Relaxed structures: SnGe6Si

One point defect at a time was put into SnGe6Si: Ge vacancy (site 4 of 12); Ge vacancy (site 5 of 12). The perfect cell has 32 atoms. Its lattice was held, and the atoms relaxed.

SnGe6Si (Cm), relaxed in r2SCAN:
{"group": "Cm", "cell": {"a": 26.698, "b": 4.073, "c": 7.059, "beta": 95.18}, "sites": [["Ge", "2a", 0.0021, 0, 0.0135], ["Ge", "2a", 0.0055, 0.5, 0.4883], ["Ge", "2a", 0.0974, 0.5, 0.53], ["Ge", "2a", 0.122, 0.5, 0.8832], ["Ge", "2a", 0.1262, 0, 0.3674], ["Ge", "2a", 0.2186, 0, 0.3918], ["Ge", "2a", 0.2492, 0.5, 0.2421], ["Ge", "2a", 0.3428, 0.5, 0.2755], ["Ge", "2a", 0.3454, 0, 0.7858], ["Ge", "2a", 0.3715, 0.5, 0.6205], ["Ge", "2a", 0.3768, 0, 0.1279], ["Ge", "2a", 0.4704, 0, 0.159], ["Si", "2a", 0.0926, 0, 0.0346], ["Si", "2a", 0.2127, 0.5, 0.9201], ["Sn", "2a", 0.2467, 0, 0.7561], ["Sn", "2a", 0.47, 0.5, 0.6544]]}

SnGe6Si (Cm), relaxed in PBEsol:
{"group": "Cm", "cell": {"a": 26.663, "b": 4.07, "c": 7.053, "beta": 95.18}, "sites": [["Ge", "2a", 0.0021, 0, 0.0134], ["Ge", "2a", 0.0056, 0.5, 0.4884], ["Ge", "2a", 0.0977, 0.5, 0.5303], ["Ge", "2a", 0.1219, 0.5, 0.8834], ["Ge", "2a", 0.1263, 0, 0.3671], ["Ge", "2a", 0.2188, 0, 0.3918], ["Ge", "2a", 0.2494, 0.5, 0.2419], ["Ge", "2a", 0.3429, 0.5, 0.275], ["Ge", "2a", 0.3454, 0, 0.786], ["Ge", "2a", 0.3713, 0.5, 0.6201], ["Ge", "2a", 0.3769, 0, 0.1281], ["Ge", "2a", 0.4704, 0, 0.159], ["Si", "2a", 0.0926, 0, 0.0346], ["Si", "2a", 0.2126, 0.5, 0.9202], ["Sn", "2a", 0.2467, 0, 0.7564], ["Sn", "2a", 0.4698, 0.5, 0.6543]]}

A neutral Ge vacancy (site 4 of 12) in SnGe6Si (Cm), 32-atom cell, relaxed in r2SCAN:
31
Lattice="0 8.1452 0 0.629 4.0726 -7.0306 -13.3489 -2.0363 0.0154" pbc="T T T"
Ge -12.692 2.042 -6.988
Si -5.306 6.101 -6.473
Si -5.173 10.186 -6.455
Ge -2.838 6.1 -6.213
Ge -2.755 10.191 -6.2
Ge -8.955 4.019 -5.497
Ge -8.936 8.192 -5.494
Sn -6.297 4.028 -5.292
Sn -6.265 8.185 -5.278
Sn -12.195 6.108 -4.554
Sn -10.566 2.025 -4.476
Ge -9.589 6.107 -4.372
Ge -2.218 6.057 -3.753
Ge -2.183 2.099 -3.744
Ge 0.307 2.257 -3.503
Ge 0.276 5.898 -3.505
Ge -5.656 4.072 -2.757
Ge -5.555 8.15 -2.748
Ge -3.19 4.071 -2.59
Ge -3.033 8.155 -2.58
Ge -9.167 2.03 -2.042
Ge -9.056 6.115 -1.932
Ge -6.626 2.023 -1.762
Ge -6.551 6.124 -1.702
Ge -12.488 0.014 -1.104
Ge -12.497 4.057 -1.103
Ge -10.029 0.03 -0.881
Ge -10.021 4.04 -0.883
Si -2.426 0.01 -0.185
Si -2.527 4.065 -0.239
Ge -0.106 4.065 -0.073

A neutral Ge vacancy (site 4 of 12) in SnGe6Si (Cm), 32-atom cell, relaxed in PBEsol:
31
Lattice="0 8.1403 0 0.6286 4.0701 -7.0246 -13.3315 -2.0351 0.0163" pbc="T T T"
Ge -12.637 2.039 -6.913
Si -5.303 6.096 -6.463
Si -5.156 10.18 -6.445
Ge -2.832 6.096 -6.205
Ge -2.738 10.182 -6.192
Ge -8.976 3.989 -5.48
Ge -8.95 8.223 -5.473
Sn -6.311 4.019 -5.282
Sn -6.269 8.185 -5.262
Sn -10.79 2.03 -4.534
Sn -12.2 6.102 -4.518
Ge -9.585 6.108 -4.368
Ge -2.183 6.044 -3.754
Ge -2.151 2.104 -3.742
Ge -12.988 0.271 -3.508
Ge -13.01 3.795 -3.517
Ge -5.639 4.069 -2.749
Ge -5.505 8.147 -2.737
Ge -3.171 4.068 -2.583
Ge -2.969 8.147 -2.566
Ge -9.164 2.029 -2.096
Ge -9.046 6.115 -1.931
Ge -6.627 2.017 -1.764
Ge -6.537 6.127 -1.7
Ge -12.482 -0.003 -1.112
Ge -12.488 4.071 -1.115
Ge -10.021 0.037 -0.89
Ge -10.007 4.036 -0.89
Si -2.394 0.011 -0.159
Si -2.505 4.059 -0.232
Ge -0.081 4.063 -0.065

A neutral Ge vacancy (site 5 of 12) in SnGe6Si (Cm), 32-atom cell, relaxed in r2SCAN:
31
Lattice="0 8.1452 0 0.629 4.0726 -7.0306 -13.3489 -2.0363 0.0154" pbc="T T T"
Si -5.245 5.97 -6.364
Si -5.24 10.311 -6.37
Ge -2.801 6.058 -6.174
Ge -2.791 10.229 -6.176
Ge -8.672 8.144 -5.505
Sn -6.068 8.142 -5.311
Sn -6.777 4.061 -5.245
Sn -11.949 2.096 -4.623
Sn -11.988 6.062 -4.632
Ge -9.287 2.133 -4.399
Ge -9.322 6.021 -4.403
Ge -2.198 2.041 -3.731
Ge -2.25 6.106 -3.723
Ge 0.287 2.05 -3.502
Ge 0.2 6.106 -3.456
Ge -5.655 4.068 -2.788
Ge -5.579 8.148 -2.735
Ge -3.169 4.063 -2.618
Ge -3.11 8.154 -2.574
Ge -8.926 2.053 -1.929
Ge -8.942 6.092 -1.932
Ge -6.469 2.036 -1.638
Ge -6.472 6.107 -1.645
Ge -12.429 0.012 -1.121
Ge -12.463 4.062 -1.108
Ge -9.929 0.007 -0.97
Ge -9.962 4.066 -0.871
Si -2.452 0.003 -0.224
Si -2.58 4.068 -0.231
Ge -0.117 4.065 -0.103
Ge -0.031 8.153 -0.098

A neutral Ge vacancy (site 5 of 12) in SnGe6Si (Cm), 32-atom cell, relaxed in PBEsol:
31
Lattice="0 8.1403 0 0.6286 4.0701 -7.0246 -13.3315 -2.0351 0.0163" pbc="T T T"
Si -5.269 5.944 -6.37
Si -5.254 10.331 -6.369
Ge -2.822 6.047 -6.176
Ge -2.798 10.23 -6.165
Ge -8.693 8.137 -5.488
Sn -6.956 4.061 -5.292
Sn -6.08 8.139 -5.324
Sn -11.891 2.105 -4.623
Sn -11.93 6.048 -4.637
Ge -9.223 2.191 -4.427
Ge -9.252 5.948 -4.436
Ge -2.15 2.04 -3.722
Ge -2.25 6.104 -3.727
Ge -12.978 0.012 -3.444
Ge 0.199 6.103 -3.449
Ge -5.675 4.064 -2.843
Ge -5.581 8.147 -2.744
Ge -3.18 4.056 -2.635
Ge -3.107 8.155 -2.575
Ge -8.946 2.017 -1.94
Ge -8.96 6.122 -1.943
Ge -6.488 2.044 -1.656
Ge -6.483 6.097 -1.659
Ge -12.338 0.016 -1.063
Ge -12.425 4.055 -1.096
Ge -9.916 4.062 -0.881
Ge -9.816 0.007 -0.742
Si -2.448 0.003 -0.224
Si -2.604 4.065 -0.236
Ge -0.135 4.059 -0.105
Ge -0.028 8.15 -0.098
